Relaxed structures: Mg3GaN

In Mg3GaN, every N atom was replaced by C or O. Each began in the structure of Mg3GaN, and the atoms and the lattice relaxed within its symmetry.

Mg3GaN (Pm-3m), relaxed in r2SCAN (our DFT code):
{"group": "Pm-3m", "cell": {"a": 4.26}, "sites": [["Ga", "1a", 0, 0, 0], ["Mg", "3c", 0, 0.5, 0.5], ["N", "1b", 0.5, 0.5, 0.5]]}

Mg3GaN (Pm-3m), relaxed in vdW-DF2 (VASP):
{"group": "Pm-3m", "cell": {"a": 4.335}, "sites": [["Ga", "1a", 0, 0, 0], ["Mg", "3c", 0, 0.5, 0.5], ["N", "1b", 0.5, 0.5, 0.5]]}

Mg3GaN (Pm-3m), relaxed in AM05 (Quantum ESPRESSO):
{"group": "Pm-3m", "cell": {"a": 4.266}, "sites": [["Ga", "1a", 0, 0, 0], ["Mg", "3c", 0, 0.5, 0.5], ["N", "1b", 0.5, 0.5, 0.5]]}

Mg3GaN (Pm-3m), relaxed in r2SCAN+rVV10 (our DFT code):
{"group": "Pm-3m", "cell": {"a": 4.251}, "sites": [["Ga", "1a", 0, 0, 0], ["Mg", "3c", 0, 0.5, 0.5], ["N", "1b", 0.5, 0.5, 0.5]]}

Mg3GaN (Pm-3m), relaxed in HISS (our DFT code):
{"group": "Pm-3m", "cell": {"a": 4.259}, "sites": [["Ga", "1a", 0, 0, 0], ["Mg", "3c", 0, 0.5, 0.5], ["N", "1b", 0.5, 0.5, 0.5]]}

Mg3GaN (Pm-3m), relaxed in WC (SIESTA):
{"group": "Pm-3m", "cell": {"a": 4.296}, "sites": [["Ga", "1a", 0, 0, 0], ["Mg", "3c", 0, 0.5, 0.5], ["N", "1b", 0.5, 0.5, 0.5]]}

Mg3GaC (Pm-3m), relaxed in r2SCAN (our DFT code):
{"group": "Pm-3m", "cell": {"a": 4.376}, "sites": [["C", "1b", 0.5, 0.5, 0.5], ["Ga", "1a", 0, 0, 0], ["Mg", "3c", 0, 0.5, 0.5]]}

Mg3GaC (Pm-3m), relaxed in vdW-DF2 (VASP):
{"group": "Pm-3m", "cell": {"a": 4.451}, "sites": [["C", "1b", 0.5, 0.5, 0.5], ["Ga", "1a", 0, 0, 0], ["Mg", "3c", 0, 0.5, 0.5]]}

Mg3GaC (Pm-3m), relaxed in HSE06 (our DFT code):
{"group": "Pm-3m", "cell": {"a": 4.393}, "sites": [["C", "1b", 0.5, 0.5, 0.5], ["Ga", "1a", 0, 0, 0], ["Mg", "3c", 0, 0.5, 0.5]]}

Mg3GaC (Pm-3m), relaxed in WC (SIESTA):
{"group": "Pm-3m", "cell": {"a": 4.404}, "sites": [["C", "1b", 0.5, 0.5, 0.5], ["Ga", "1a", 0, 0, 0], ["Mg", "3c", 0, 0.5, 0.5]]}

Mg3GaO (Pm-3m), relaxed in PBEsol (our DFT code):
{"group": "Pm-3m", "cell": {"a": 4.243}, "sites": [["Ga", "1a", 0, 0, 0], ["Mg", "3c", 0, 0.5, 0.5], ["O", "1b", 0.5, 0.5, 0.5]]}

Mg3GaO (Pm-3m), relaxed in vdW-DF2 (VASP):
{"group": "Pm-3m", "cell": {"a": 4.318}, "sites": [["Ga", "1a", 0, 0, 0], ["Mg", "3c", 0, 0.5, 0.5], ["O", "1b", 0.5, 0.5, 0.5]]}

Mg3GaO (Pm-3m), relaxed in AM05 (Quantum ESPRESSO):
{"group": "Pm-3m", "cell": {"a": 4.248}, "sites": [["Ga", "1a", 0, 0, 0], ["Mg", "3c", 0, 0.5, 0.5], ["O", "1b", 0.5, 0.5, 0.5]]}

Mg3GaO (Pm-3m), relaxed in r2SCAN+rVV10 (our DFT code):
{"group": "Pm-3m", "cell": {"a": 4.225}, "sites": [["Ga", "1a", 0, 0, 0], ["Mg", "3c", 0, 0.5, 0.5], ["O", "1b", 0.5, 0.5, 0.5]]}

Mg3GaO (Pm-3m), relaxed in HISS (our DFT code):
{"group": "Pm-3m", "cell": {"a": 4.236}, "sites": [["Ga", "1a", 0, 0, 0], ["Mg", "3c", 0, 0.5, 0.5], ["O", "1b", 0.5, 0.5, 0.5]]}

Mg3GaO (Pm-3m), relaxed in HSE06 (our DFT code):
{"group": "Pm-3m", "cell": {"a": 4.249}, "sites": [["Ga", "1a", 0, 0, 0], ["Mg", "3c", 0, 0.5, 0.5], ["O", "1b", 0.5, 0.5, 0.5]]}

Mg3GaO (Pm-3m), relaxed in WC (SIESTA):
{"group": "Pm-3m", "cell": {"a": 4.277}, "sites": [["Ga", "1a", 0, 0, 0], ["Mg", "3c", 0, 0.5, 0.5], ["O", "1b", 0.5, 0.5, 0.5]]}
